Monoclinic CrTaTe4 from first principles

CrTaTe4 was built from FeTaTe4 (P2/m; itself made from VTe2 by substitution) by replacing Fe by Cr.

The geometry is from rev-vdW-DF2 (VASP, 500 eV cutoff) under symmetry constraints. Single-point runs followed with LAK (VASP).

Computing times, on virtual CPUs of a shared server
Method | k-points | One run
rev-vdW-DF2 (VASP) | 6×10×6 | 2.4 min on 8 CPUs
LAK (VASP) | 6×10×6 | 34 min on 8 CPUs
One run is the wall time to compute the 6-atom cell from scratch, at fixed geometry with those k-points, plus any analysis of its bands, orbitals and charges, which differs between methods.

A machine-learned potential finds that this structure, once disturbed, distorts and gains at least 7 meV per atom. The density of states is a broadened average over interpolated bands, and can be 20% or more from the value at the Fermi level itself. The spins were started parallel, and another order may lie lower.

The crystal is monoclinic (P2/m). Its primitive cell in POSCAR format:
CrTaTe4
1.0
6.4231 0 -0.0043
0 3.7304 0
-0.0087 0 6.6585
Cr Te Ta
1 4 1
Direct
0.5 0.5 0
0.3422 0 0.747
0.1759 0.5 0.2644
0.8241 0.5 0.7356
0.6578 0 0.253
0 0 0

Method | Formation energy (eV/atom) | Spin moment per atom (μB) | Volume per atom (Å³) | Density of states at E_F (states/eV per atom)
rev-vdW-DF2 | −0.216 | 0.42 | 26.59 | 0.41
LAK | n/a | 0.46 | n/a | 0.23

It has no band gap in rev-vdW-DF2, and the states at the Fermi level are mainly Cr d, Te p and Ta d. Local-orbital LDA in the program SIESTA disagrees on the volume per atom, giving 24.64 Å³.